Relaxed structures: SnHfSiGeO7

In SnHfSiGeO7, every Hf atom was replaced by Ti, Zr or W. Each began in the structure of SnHfSiGeO7, and the atoms and the lattice relaxed within its symmetry.

SnHfSiGeO7 (P1), relaxed in HSE06:
11
Lattice="-1.1426 -0.0155 5.4997 5.6607 -0.0098 -0.0108 -0.5258 4.6746 -0.6968" pbc="T T T"
Ge 2.215 2.691 0.192
O 0.728 3.56 0.421
O -0.482 1.135 1.623
O 2.86 2.417 1.809
Si 4.233 1.987 2.618
Sn 1.057 4.598 2.708
O -0.779 3.374 3.229
O 3.79 1.077 3.896
O 2.2 3.602 4.723
O 0.634 1.122 5.033
Hf 4.515 -0.006 5.479

SnHfSiGeO7 (P1), relaxed in HSE03:
11
Lattice="-1.144 -0.0167 5.5025 5.6638 -0.0096 -0.0116 -0.5257 4.6766 -0.698" pbc="T T T"
Ge 2.217 2.692 0.192
O 0.731 3.566 0.421
O -0.482 1.136 1.623
O 2.86 2.415 1.81
Si 4.235 1.987 2.618
Sn 1.056 4.598 2.706
O -0.782 3.374 3.23
O 3.791 1.075 3.895
O 2.204 3.602 4.727
O 0.632 1.123 5.034
Hf 4.517 -0.006 5.48

SnTiSiGeO7 (P1), relaxed in PBEsol:
11
Lattice="-1.0811 0.0165 5.3647 5.4125 0.0289 0.0014 -0.4723 4.6048 -0.6474" pbc="T T T"
Ti 5.397 0.061 0.016
Ge 2.098 2.676 0.17
O 0.584 3.533 0.447
O 4.919 1.127 1.476
O 2.699 2.54 1.846
Si 4.093 2.025 2.585
Sn 1.094 4.595 2.637
O -0.595 3.305 3.228
O 3.684 1.049 3.847
O 2.181 3.618 4.576
O 0.632 1.077 5.005

SnTiSiGeO7 (P1), relaxed in r2SCAN:
11
Lattice="-1.0784 0.0264 5.372 5.4147 0.0287 0.0046 -0.4731 4.5999 -0.6401" pbc="T T T"
Ti 5.398 0.064 0.028
Ge 2.097 2.675 0.189
O 0.575 3.508 0.436
O 4.892 1.123 1.474
O 2.723 2.566 1.844
Si 4.096 2.03 2.588
Sn 1.095 4.598 2.685
O -0.578 3.297 3.214
O 3.704 1.066 3.856
O 2.161 3.619 4.579
O 0.647 1.086 5.041

SnZrSiGeO7 (P1), relaxed in PBEsol:
11
Lattice="-1.1441 -0.0064 5.5011 5.6522 0.0004 -0.0141 -0.516 4.6843 -0.6871" pbc="T T T"
Zr 5.643 0.02 -0.017
Ge 2.212 2.693 0.181
O 0.716 3.56 0.453
O -0.475 1.136 1.634
O 2.852 2.463 1.822
Si 4.235 2.019 2.626
Sn 1.084 4.613 2.694
O -0.75 3.386 3.25
O 3.766 1.097 3.9
O 2.189 3.624 4.696
O 0.638 1.12 5.035

SnZrSiGeO7 (P1), relaxed in r2SCAN:
11
Lattice="-1.1422 0.0066 5.4993 5.6605 -0.0024 -0.0104 -0.5196 4.6782 -0.6767" pbc="T T T"
Zr 5.644 0.012 -0.004
Ge 2.209 2.685 0.194
O 0.699 3.514 0.442
O -0.494 1.13 1.641
O 2.885 2.485 1.812
Si 4.246 2.029 2.628
Sn 1.073 4.624 2.73
O -0.736 3.396 3.231
O 3.795 1.134 3.917
O 2.164 3.628 4.687
O 0.665 1.116 5.063

SnZrSiGeO7 (P1), relaxed in HSE03:
11
Lattice="-1.1603 -0.0098 5.5159 5.6819 -0.0077 -0.0246 -0.5242 4.68 -0.692" pbc="T T T"
Zr 5.673 0.014 -0.027
Ge 2.224 2.694 0.189
O 0.735 3.564 0.42
O -0.492 1.138 1.633
O 2.875 2.431 1.805
Si 4.246 1.997 2.616
Sn 1.047 4.602 2.73
O -0.78 3.377 3.238
O 3.8 1.085 3.893
O 2.186 3.612 4.726
O 0.63 1.129 5.047

SnTiSiGeO7 (P1), held on the lattice of SnHfSiGeO7, relaxed in HSE06:
11
Lattice="-1.1418 -0.0155 5.4992 5.6603 -0.0096 -0.0101 -0.5256 4.6749 -0.6968" pbc="T T T"
Ti 0.03 0.091 0.023
Ge 2.185 2.746 0.207
O 0.675 3.669 0.327
O 5.114 1.105 1.45
O 2.838 2.42 1.831
Si 4.241 1.947 2.601
Sn 1.078 4.548 2.863
O -0.722 3.295 3.217
O 3.893 0.96 3.885
O 2.214 3.644 4.734
O 0.571 1.147 5.095

SnTiSiGeO7 (P1), held on the lattice of SnHfSiGeO7, relaxed in PBEsol:
11
Lattice="-1.1256 -0.0119 5.4844 5.6284 0 0 -0.5159 4.6786 -0.6914" pbc="T T T"
Ti 0.017 0.068 0.011
Ge 2.185 2.738 0.196
O 0.686 3.684 0.373
O 5.104 1.125 1.471
O 2.799 2.432 1.855
Si 4.224 1.969 2.614
Sn 1.107 4.561 2.807
O -0.722 3.32 3.244
O 3.84 0.972 3.892
O 2.257 3.651 4.729
O 0.586 1.147 5.047

SnTiSiGeO7 (P1), held on the lattice of SnHfSiGeO7, relaxed in r2SCAN:
11
Lattice="-1.1204 -0.0023 5.4801 5.629 -0.0026 0.0055 -0.5188 4.6728 -0.6837" pbc="T T T"
Ti 0.015 0.071 0.02
Ge 2.176 2.733 0.212
O 0.661 3.64 0.358
O 5.094 1.117 1.479
O 2.825 2.45 1.847
Si 4.23 1.976 2.613
Sn 1.097 4.576 2.839
O -0.699 3.318 3.219
O 3.866 0.997 3.9
O 2.223 3.654 4.719
O 0.608 1.142 5.081
